Crystal record: Co2Pt2Ni3Al7 (P4/mmm)

This crystal was built from Ir2Pt2Ni3Al7 (P4/mmm; itself made from NiAl by substitution) by replacing Ir by Co.

We optimised the atoms and lattice with plane-wave r2SCAN, keeping the symmetry. For comparison we relaxed it with the hybrid HSE06 and PBEsol.

Computing times, on virtual CPUs of a shared AMD EPYC server
Method | k-points | One run
r2SCAN | 11×11×2 | 86 s on 1 CPU
PBEsol | 11×11×2 | 46 s on 1 CPU
r2SCAN+rVV10 | 11×11×2 | 86 s on 2 CPUs
HSE06 | 10×10×2 | 51 s on 6 CPUs
HISS | 10×10×2 | 51 s on 6 CPUs
One run is the wall time to compute the 14-atom cell from scratch, at fixed geometry with those k-points, plus any analysis of its bands, orbitals and charges, which differs between methods.

The properties listed below are for a state with no moment on Co or Ni. HSE06 tends to make a metal's bands too wide and its moments too large, so a GGA is often nearer to measurement. The density of states is a broadened average over interpolated bands, and can be 20% or more from the value at the Fermi level itself.

The crystal is tetragonal (P4/mmm). Its primitive cell in extended XYZ format, in Å:
14
Lattice="2.8563 0 0 0 2.8563 0 0 0 21.2064" pbc="T T T"
Al 1.428 1.428 14.91
Al 1.428 1.428 18.376
Al 1.428 1.428 0
Al 1.428 1.428 2.83
Al 1.428 1.428 6.297
Al 1.428 1.428 9.17
Al 1.428 1.428 12.036
Ni 0 0 13.459
Ni 0 0 7.747
Ni 0 0 10.603
Co 0 0 19.775
Co 0 0 1.432
Pt 0 0 16.662
Pt 0 0 4.544

Property | Method and value
Formation energy (eV/atom) | r2SCAN gives −0.715, HSE06 gives −0.738, PBEsol gives −0.725
Volume per atom (Å³) | r2SCAN gives 12.36, HSE06 gives 12.31, PBEsol gives 12.32
Bulk modulus (GPa) | r2SCAN gives 191, PBEsol gives 188
Density of states within 0.4 eV of E_F (states/eV per atom) | r2SCAN gives 0.43, HSE06 gives 0.27, PBEsol gives 0.46
Shear modulus (GPa) | r2SCAN gives 73, PBEsol gives 66
Debye temperature from elasticity (K) | r2SCAN gives 425, PBEsol gives 406

It has no band gap in r2SCAN. It has none in HSE06 or HISS either.

At 0 K, PBEsol finds no imaginary vibration at the zone centre.